Crystal record: ZnSc2ZrN4 (I-4)

ZnSc2ZrN4 was built from ZnAl2SnN4 (I-4; itself made from InAlN2 by substitution) by replacing Al by Sc, then replacing Sn by Zr.

Method
HSE06: hybrid DFT (our DFT code), gave the structure
r2SCAN: meta-GGA DFT (our DFT code), relaxed for itself
r2SCAN0+SOC: hybrid DFT (our DFT code), relaxed for itself
PET-MAD-S 1.6: machine-learned potential, relaxed for itself

Computing times, on virtual CPUs of a shared AMD EPYC server
Method | k-points | One run
HSE06 (our DFT code) | 7×7×7 | 80 s on 4 CPUs
r2SCAN (our DFT code) | 7×7×7 | 43 s on 1 CPU
mBJ (VASP) | 7×7×7 | not given
r2SCAN0+SOC (our DFT code) | 3×3×3 | 3.1 min on 2 CPUs
PET-MAD-S 1.6 | n/a | under 1 s on 1 CPU
One run is the wall time to compute the 8-atom cell from scratch, at fixed geometry with those k-points, plus any analysis of its bands, orbitals and charges, which differs between methods. Semilocal runs correct the energies, forces and stresses of r2SCAN0+SOC (our DFT code) for a coarse k-mesh, and a single run's time leaves them out.

r2SCAN0 is a global hybrid on r2SCAN. r2SCAN0 typically makes a semiconductor's gap 0.7 eV too wide.

Structure
The crystal is tetragonal (I-4). Its primitive cell in extended XYZ format, in Å:
8
Lattice="-2.4207 2.4207 4.8063 2.4207 -2.4207 4.8063 2.4207 2.4207 -4.8063" pbc="T T T"
N 1.191 3.626 -1.219
N 1.229 -1.205 3.587
N 1.216 1.191 1.219
N 1.205 1.229 6.025
Sc 0 2.421 2.403
Sc 0 0 0
Zn 0 0 4.806
Zr 2.421 0 2.403

Zr has 4 N at 2.07 Å; Sc has 4 N at 2.09 to 2.10 Å; Zn has 4 N at 2.11 Å.

Properties
Property | Method and value
Band gap (eV) | HSE06 gives 3.75, r2SCAN gives 2.98, r2SCAN0+SOC gives 4.73
Formation energy (eV/atom) | HSE06 gives −1.340, r2SCAN gives −1.444, PET-MAD-S 1.6 gives −1.468
Volume per atom (Å³) | HSE06 gives 14.08, r2SCAN gives 14.09, r2SCAN0+SOC gives 13.99, PET-MAD-S 1.6 gives 14.06
Bulk modulus (GPa) | PET-MAD-S 1.6 gives 141
Harmonic-mean electron mass (m_e) | r2SCAN gives 5.270
Harmonic-mean hole mass (m_e) | r2SCAN gives 1.98
Shear modulus (GPa) | PET-MAD-S 1.6 gives 47

In HSE06 the gap is indirect.

Stability
At 0 K, HSE06 finds no imaginary vibration at the zone centre.